Crystal record: Ca4Mg3 (I4/mmm)

The starting structure is a calculated one from the Alexandria database (agm003258701).

The geometry is from r2SCAN (VASP, 520 eV cutoff) under symmetry constraints. Single-point runs followed with the hybrid HSE06 (VASP). Values from PBEsol (Quantum ESPRESSO) and the machine-learned potential SevenNet-0 follow a separate relaxation.

Computing times, on virtual CPUs of a shared AMD EPYC server
Method | k-points | One run
r2SCAN (VASP) | 10×10×10 | not given
PBEsol (Quantum ESPRESSO) | 10×10×10 | 3.8 min on 8 CPUs
HSE06 (VASP) | 8×8×8 | not given
SevenNet-0 | n/a | under 1 s on 1 CPU
One run is the wall time to compute the 7-atom cell from scratch, at fixed geometry with those k-points, plus any analysis of its bands, orbitals and charges, which differs between methods. HSE06 (VASP) takes its exact exchange from every second k-point along each axis.

HSE06 tends to make a metal's bands too wide and its moments too large, so a GGA is often nearer to measurement. The density of states is a broadened average over interpolated bands, and can be 20% or more from the value at the Fermi level itself.

Property | Method and value
Formation energy (eV/atom) | r2SCAN gives −0.041, PBEsol gives −0.048, SevenNet-0 gives −0.035
Volume per atom (Å³) | r2SCAN gives 33.34, PBEsol gives 32.09, SevenNet-0 gives 33.72
Bulk modulus (GPa) | SevenNet-0 gives 20
Density of states at E_F (states/eV per atom) | r2SCAN gives 0.71, HSE06 gives 0.60, PBEsol gives 0.80

It has no band gap in r2SCAN, and the states at the Fermi level are mainly Ca d. It has none in HSE06 either.

At 0 K, SevenNet-0 finds it unstable, with imaginary vibration in a supercell of 28 atoms (down to 38i cm⁻¹).

The crystal is tetragonal (I4/mmm). Its primitive cell in JSON:
{"lattice_angstrom": [[0.0, -3.8386, 0.0], [-3.8386, 0.0, 0.0], [1.9193, -1.9193, -15.8381]], "species": ["Mg", "Mg", "Mg", "Ca", "Ca", "Ca", "Ca"], "fractional": [[0.0, 0.0, 0.0], [0.2746, 0.7254, 0.4508], [0.7254, 0.2746, 0.5492], [0.1573, 0.8427, 0.6855], [0.8427, 0.1573, 0.3145], [0.4343, 0.5657, 0.1313], [0.5657, 0.4343, 0.8687]]}